Relaxed structures: ZnIn2GeAs4

Superlattices of ZnIn2GeAs4 and ZnIn2GeP4 were built with (001) interfaces. Each has n planes of As and then n of P, and n was varied. Indices refer to the conventional cell of the ordered crystal (I-42m). Each stands free: its atoms and lattice relaxed, so the two kinds of layer share one in-plane lattice. The two pure crystals are given unstrained, in the same structure.

ZnIn2GeAs4 (I-42m), relaxed in HSE06 (VASP):
{"group": "I-42m", "cell": {"a": 5.897, "c": 11.75}, "sites": [["As", "8i", 0.246, 0.246, 0.3852], ["Ge", "2b", 0, 0, 0.5], ["In", "4d", 0, 0.5, 0.25], ["Zn", "2a", 0, 0, 0]]}

ZnIn2GeAs2P2 (Fmm2), 1 + 1 superlattice, relaxed in HSE06 (VASP):
{"group": "Fmm2", "cell": {"a": 8.153, "b": 8.201, "c": 11.524}, "sites": [["As", "8c", 0, 0.2475, 0.3858], ["Ge", "4a", 0, 0, 0.5024], ["In", "8b", 0.25, 0.25, 0.2452], ["P", "8d", 0.2425, 0, 0.6146], ["Zn", "4a", 0, 0, 0.0064]]}

ZnIn2GeAs2P2 (Fmm2), 1 + 1 superlattice, relaxed in PBEsol (Quantum ESPRESSO):
{"group": "Fmm2", "cell": {"a": 8.098, "b": 8.16, "c": 11.508}, "sites": [["As", "8c", 0, 0.249, 0.8864], ["Ge", "4a", 0, 0, 0.5017], ["In", "8b", 0.25, 0.25, 0.2448], ["P", "8d", 0.2451, 0, 0.614], ["Zn", "4a", 0, 0, 0.008]]}

ZnIn2GeAs2P2 (Fmm2), 1 + 1 superlattice, relaxed in r2SCAN (VASP):
{"group": "Fmm2", "cell": {"a": 8.137, "b": 8.195, "c": 11.545}, "sites": [["As", "8c", 0, 0.2492, 0.3863], ["Ge", "4a", 0, 0, 0.502], ["In", "8b", 0.25, 0.25, 0.2451], ["P", "8d", 0.244, 0, 0.614], ["Zn", "4a", 0, 0, 0.0069]]}

ZnIn2GeAs2P2 (P-421m), 2 + 2 superlattice, relaxed in HSE06 (VASP):
{"group": "P-42_1m", "cell": {"a": 5.787, "c": 11.529}, "sites": [["As", "4e", 0.2483, 0.7483, 0.6401], ["Ge", "2c", 0, 0.5, 0.7567], ["In", "2a", 0, 0, 0], ["In", "2b", 0, 0, 0.5], ["P", "4e", 0.2417, 0.2583, 0.8689], ["Zn", "2c", 0, 0.5, 0.2382]]}

ZnIn2GeAs2P2 (P-421m), 2 + 2 superlattice, relaxed in PBEsol (Quantum ESPRESSO):
{"group": "P-42_1m", "cell": {"a": 5.748, "c": 11.505}, "sites": [["As", "4e", 0.248, 0.252, 0.359], ["Ge", "2c", 0, 0.5, 0.7563], ["In", "2a", 0, 0, 0], ["In", "2b", 0, 0, 0.5], ["P", "4e", 0.2441, 0.2559, 0.8685], ["Zn", "2c", 0, 0.5, 0.2359]]}

ZnIn2GeAs2P2 (P-421m), 2 + 2 superlattice, relaxed in r2SCAN (VASP):
{"group": "P-42_1m", "cell": {"a": 5.774, "c": 11.543}, "sites": [["As", "4e", 0.2499, 0.7499, 0.6407], ["Ge", "2c", 0, 0.5, 0.7565], ["In", "2a", 0, 0, 0], ["In", "2b", 0, 0, 0.5], ["P", "4e", 0.2432, 0.2568, 0.8684], ["Zn", "2c", 0, 0.5, 0.2375]]}

ZnIn2GeP4 (I-42m), relaxed in HSE06 (VASP):
{"group": "I-42m", "cell": {"a": 5.683, "c": 11.315}, "sites": [["Ge", "2b", 0, 0, 0.5], ["In", "4d", 0, 0.5, 0.25], ["P", "8i", 0.2438, 0.2438, 0.386], ["Zn", "2a", 0, 0, 0]]}

ZnIn2GeP4 (I-42m), relaxed in PBEsol (Quantum ESPRESSO):
{"group": "I-42m", "cell": {"a": 5.639, "c": 11.278}, "sites": [["Ge", "2b", 0, 0, 0.5], ["In", "4d", 0, 0.5, 0.25], ["P", "8i", 0.2471, 0.2471, 0.3867], ["Zn", "2a", 0, 0, 0]]}

ZnIn2GeP4 (I-42m), relaxed in r2SCAN (VASP):
{"group": "I-42m", "cell": {"a": 5.667, "c": 11.324}, "sites": [["Ge", "2b", 0, 0, 0.5], ["In", "4d", 0, 0.5, 0.25], ["P", "8i", 0.2455, 0.2455, 0.3866], ["Zn", "2a", 0, 0, 0]]}
